Relaxed structures: BPO4

One point defect at a time was put into BPO4: P-on-B antisite; O vacancy; P interstitial. The perfect cell has 30 atoms. Its lattice was held, and the atoms relaxed.

A neutral P-on-B antisite in BPO4 (I-4), 30-atom cell, relaxed in r2SCAN (VASP):
{"group": "C2", "cell": {"a": 13.77, "b": 6.662, "c": 9.737, "beta": 135.0}, "sites": [["B", "4c", 0.0901, 0.6582, 0.3906], ["B", "4c", 0.2038, 0.1445, 0.7905], ["O", "4c", 0.011, 0.534, 0.6388], ["O", "4c", 0.0162, 0.7822, 0.2166], ["O", "4c", 0.0758, 0.2525, 0.1795], ["O", "4c", 0.1105, 0.9915, 0.749], ["O", "4c", 0.1299, 0.2741, 0.6188], ["O", "4c", 0.1412, 0.0743, 0.023], ["O", "4c", 0.1662, 0.7863, 0.5635], ["O", "4c", 0.1843, 0.5386, 0.1671], ["O", "4c", 0.1914, 0.5248, 0.4279], ["O", "4c", 0.24, 0.7594, 0.0405], ["P", "2a", 0, 0.0818, 0], ["P", "2b", 0, 0.4021, 0.5], ["P", "4c", 0.1192, 0.9002, 0.9012], ["P", "4c", 0.1981, 0.3993, 0.304]]}

A neutral P-on-B antisite in BPO4 (I-4), 30-atom cell, relaxed in PBEsol (VASP):
{"group": "C2", "cell": {"a": 13.867, "b": 6.674, "c": 9.805, "beta": 135.0}, "sites": [["B", "4c", 0.0903, 0.6588, 0.3906], ["B", "4c", 0.2035, 0.1441, 0.7906], ["O", "4c", 0.0101, 0.5351, 0.6381], ["O", "4c", 0.0165, 0.7821, 0.2164], ["O", "4c", 0.0758, 0.2525, 0.1794], ["O", "4c", 0.1108, 0.9904, 0.7488], ["O", "4c", 0.1302, 0.2744, 0.6205], ["O", "4c", 0.1416, 0.0736, 0.0237], ["O", "4c", 0.1656, 0.7876, 0.5619], ["O", "4c", 0.1849, 0.5398, 0.1677], ["O", "4c", 0.1912, 0.5259, 0.428], ["O", "4c", 0.2403, 0.7571, 0.04], ["P", "2a", 0, 0.0798, 0], ["P", "2b", 0, 0.4027, 0.5], ["P", "4c", 0.1195, 0.8993, 0.9013], ["P", "4c", 0.1981, 0.3999, 0.3043]]}

A neutral O vacancy in BPO4 (I-4), 30-atom cell, relaxed in r2SCAN (VASP):
29
Lattice="0 0 -6.6616 2.1773 6.5319 -3.3308 6.5319 -2.1773 3.3308" pbc="T T T"
O 3.692 5.476 -7.489
P 4.348 4.347 -6.683
P 0.262 -0.053 -6.434
O 5.54 4.914 -5.906
O 3.254 3.766 -5.785
O 7.702 3.759 -5.718
B 1.944 -0.085 -5.15
B 2.203 4.419 -4.969
B 6.582 4.356 -5.007
O 2.395 1.139 -4.509
O 7.195 1.155 -4.242
O 5.939 3.336 -4.169
O 2.854 5.425 -4.154
O 1.535 3.416 -4.13
O 6.272 -0.981 -3.852
P 2.07 2.17 -3.43
P 6.581 2.226 -3.337
O 3.314 2.568 -2.648
O 0.989 1.592 -2.521
O 5.487 1.571 -2.487
O 7.699 2.844 -2.494
B 4.367 2.125 -1.721
O 4.88 3.261 -0.95
O 4.942 -1.101 -0.828
O 3.813 1.135 -0.803
P 4.307 -0.032 0.054
O 3.062 -0.618 0.731
O 5.341 0.432 1.077
B 6.583 -0.015 1.779

A neutral O vacancy in BPO4 (I-4), 30-atom cell, relaxed in PBEsol (VASP):
29
Lattice="0 0 -6.6738 2.1925 6.5775 -3.3369 6.5775 -2.1925 3.3369" pbc="T T T"
O 3.725 5.525 -7.499
P 4.38 4.378 -6.695
P 0.269 -0.053 -6.439
O 5.587 4.939 -5.918
O 3.273 3.796 -5.794
O 7.754 3.789 -5.724
B 1.965 -0.085 -5.155
B 6.63 4.383 -5.016
B 2.222 4.451 -4.978
O 2.398 1.151 -4.531
O 7.239 1.158 -4.255
O 5.984 3.363 -4.176
O 2.871 5.46 -4.162
O 1.553 3.447 -4.137
O 6.32 -0.985 -3.857
P 2.082 2.186 -3.437
P 6.629 2.24 -3.343
O 3.341 2.572 -2.655
O 0.987 1.607 -2.528
O 5.524 1.585 -2.488
O 7.761 2.858 -2.499
B 4.399 2.139 -1.725
O 4.905 3.284 -0.962
O 4.97 -1.114 -0.83
O 3.848 1.149 -0.803
P 4.337 -0.032 0.055
O 3.073 -0.615 0.729
O 5.378 0.424 1.089
B 6.626 -0.017 1.784

A neutral P interstitial in BPO4 (I-4), 30-atom cell, spin-polarized, relaxed in r2SCAN (VASP):
31
Lattice="0 0 -6.6616 2.1773 6.5319 -3.3308 6.5319 -2.1773 3.3308" pbc="T T T"
O 3.678 5.957 -7.255
P 4.363 4.759 -6.571
O 3.267 3.92 -5.883
O 1.062 0.757 -5.836
O 7.549 3.902 -5.838
O 5.406 5.139 -5.492
B 2.111 0.26 -4.966
B 2.191 4.433 -5.027
B 6.492 4.351 -4.901
O 7.249 1.043 -4.362
O 2.842 1.323 -4.33
O 5.91 3.161 -4.313
O 5.946 -0.966 -4.246
O 2.735 5.562 -4.248
O 1.684 3.485 -4.061
P 6.531 2.046 -3.474
P 6.5 -2.059 -3.358
P 2.255 2.295 -3.312
O 5.372 1.301 -2.803
O 1.072 1.613 -2.624
O 7.599 2.643 -2.559
O 3.395 2.691 -2.379
B 4.449 1.81 -1.752
P 5.649 3.933 -1.35
O 3.736 0.793 -1.042
O 5.257 2.476 -0.801
O 4.937 -1.35 -0.556
P 4.316 -0.093 0.048
O 5.435 0.586 0.813
O 3.105 -0.473 0.907
B 6.567 0.012 1.543

A neutral P interstitial in BPO4 (I-4), 30-atom cell, spin-polarized, relaxed in PBEsol (VASP):
31
Lattice="0 0 -6.6738 2.1925 6.5775 -3.3369 6.5775 -2.1925 3.3369" pbc="T T T"
O 3.713 6.012 -7.26
P 4.401 4.789 -6.594
O 1.08 0.748 -5.852
O 7.592 3.931 -5.854
O 3.282 3.957 -5.901
O 5.448 5.169 -5.498
B 2.131 0.257 -4.972
B 2.211 4.469 -5.039
B 6.535 4.38 -4.913
O 7.294 1.047 -4.36
O 2.86 1.335 -4.35
O 5.984 -0.966 -4.256
O 5.951 3.184 -4.327
O 2.752 5.601 -4.266
O 1.706 3.519 -4.067
P 6.569 2.065 -3.472
P 6.544 -2.075 -3.367
P 2.272 2.311 -3.32
O 5.399 1.315 -2.802
O 1.075 1.631 -2.629
O 7.648 2.668 -2.552
O 3.421 2.704 -2.377
B 4.474 1.825 -1.75
P 5.694 3.956 -1.379
O 3.763 0.793 -1.045
O 5.271 2.503 -0.791
O 4.972 -1.373 -0.553
P 4.352 -0.101 0.049
O 5.484 0.591 0.808
O 3.137 -0.492 0.926
B 6.614 0.016 1.549
